MgSiSb2O8 (Amm2)

MgSiSb2O8 was derived from MgSiP2O8 (Pm; itself made from BiPO4 by substitution) by replacing P by Sb.

Structure relaxed by r2SCAN in the program VASP. Also run on that structure: the hybrid HSE06@PBE (GPAW). Relaxed separately: PBEsol (Quantum ESPRESSO) and the machine-learned potential MACE-MPA-0+D3(BJ).

Computing times, on virtual CPUs of a shared Intel Xeon server
Method | k-points | One run
r2SCAN (VASP) | 4×5×5 | not given
r2SCAN (GPAW) | 4×5×5 | 8.5 min on 8 CPUs
PBEsol (Quantum ESPRESSO) | 4×5×5 | not given
TPSS (VASP) | 4×5×5 | not given
HSE06@PBE (GPAW) | 3×3×3 | 3.6 min on 4 CPUs
MACE-MPA-0+D3(BJ) | n/a | under 1 s on 1 CPU
One run is the wall time to compute the 12-atom cell from scratch, at fixed geometry with those k-points, plus any analysis of its bands, orbitals and charges, which differs between methods.

A machine-learned potential finds that this structure, once disturbed, distorts and gains at least 204 meV per atom.

{"space_group": "Amm2 (No. 38)", "abc_angstrom": [5.863, 6.622, 7.711], "angles": [90, 90, 90], "sites": [["O", "4c", 0.2543, 0, 0.8306], ["O", "4e", 0.5, 0.2288, 0.4849], ["O", "4c", 0.2966, 0, 0.1543], ["O", "4d", 0, 0.2908, 0.014], ["Mg", "2a", 0, 0, 0.0503], ["Si", "2b", 0.5, 0, 0.9675], ["Sb", "2a", 0, 0, 0.6704], ["Sb", "2b", 0.5, 0, 0.3443]]}

Mg has 6 O at 1.91 to 2.26 Å; Si has 6 O at 1.79 to 1.87 Å; Sb has 4 O at 1.84 to 1.94 Å.

At 0 K, MACE-MPA-0+D3(BJ) finds it unstable against strain.

Property | r2SCAN | HSE06@PBE | PBEsol | MACE-MPA-0+D3(BJ)
Band gap (eV) | 1.61 | 2.79 | 1.02 | n/a
Formation energy (eV/atom) | −1.766 | n/a | −1.584 | −1.785
Volume per atom (Å³) | 12.47 | n/a | 12.58 | 12.51
Harmonic-mean electron mass (m_e) | 0.338 | n/a | n/a | n/a

In r2SCAN the gap is indirect; the valence edge is mainly O p; the conduction edge is mainly O p, Sb s and O s.